Monoclinic BaSr3Li4Sb4 from first principles

BaSr3Li4Sb4 was derived from BaCuSb (P63/mmc) by replacing 75% of the Ba by Sr in an ordered pattern, then replacing Cu by Li.

Our DFT code relaxed the cell in r2SCAN, with our DFT code's soft PAW datasets, plane waves to 500 eV, Gaussian smearing of 0.1 eV. That geometry also served for G0W0@r2SCAN (VASP). A copy was also relaxed with PBEsol (our DFT code).

Computing times, on virtual CPUs of a shared AMD EPYC server
Method | k-points | One run
r2SCAN (our DFT code) | 7×5×7 | 2.5 min on 2 CPUs
PBEsol (our DFT code) | 7×5×7 | 2.2 min on 1 CPU
MS-B86bl (VASP) | 7×5×7 | not given
r2SCAN+SOC (our DFT code) | 7×5×7 | 3.2 min on 6 CPUs
HSE06 (our DFT code) | 7×5×7 | 59 s on 12 CPUs
G0W0@r2SCAN (VASP) | 3×2×3 | not given
evGW@r2SCAN (VASP) | 2×1×2 | not given
One run is the wall time to compute the 12-atom cell from scratch, at fixed geometry with those k-points, plus any analysis of its bands, orbitals and charges, which differs between methods.

The G0W0@r2SCAN gap is rough, as its basis and k-mesh aren't fully converged. Spin-orbit coupling is left out of the properties listed below, though the crystal holds Sb.

Property | Method and value
Band gap (eV) | r2SCAN gives 1.17, G0W0@r2SCAN gives 1.69, PBEsol gives 0.59
Formation energy (eV/atom) | r2SCAN gives −1.134, PBEsol gives −0.968
Volume per atom (Å³) | r2SCAN gives 29.17, PBEsol gives 27.99
Bulk modulus (GPa) | PBEsol gives 35

In r2SCAN the gap is indirect; the valence edge is mainly Sb p. evGW@r2SCAN tends to overestimate gaps. The self-consistent evGW@r2SCAN in the program VASP gives a band gap of 1.62 eV.

At 0 K, r2SCAN finds no imaginary vibration at the zone centre, though the machine-learned potential PET-OMat-S finds a vibration that is very soft or unstable.

data_BaSr3Li4Sb4
_symmetry_space_group_name_H-M 'C2/m'
_symmetry_Int_Tables_number 12
_cell_length_a 19.239
_cell_length_b 4.83
_cell_length_c 8.367
_cell_angle_alpha 90
_cell_angle_beta 115.75
_cell_angle_gamma 90
loop_
_atom_site_label
_atom_site_fract_x
_atom_site_fract_y
_atom_site_fract_z
Li1 0.1332 0 0.4653
Li2 0.3677 0 0.0334
Sb1 0.1292 0 0.7989
Sb2 0.6283 0 0.2919
Sr1 0.2496 0 0.2476
Sr2 0 0 0
Ba1 0 0.5 0.5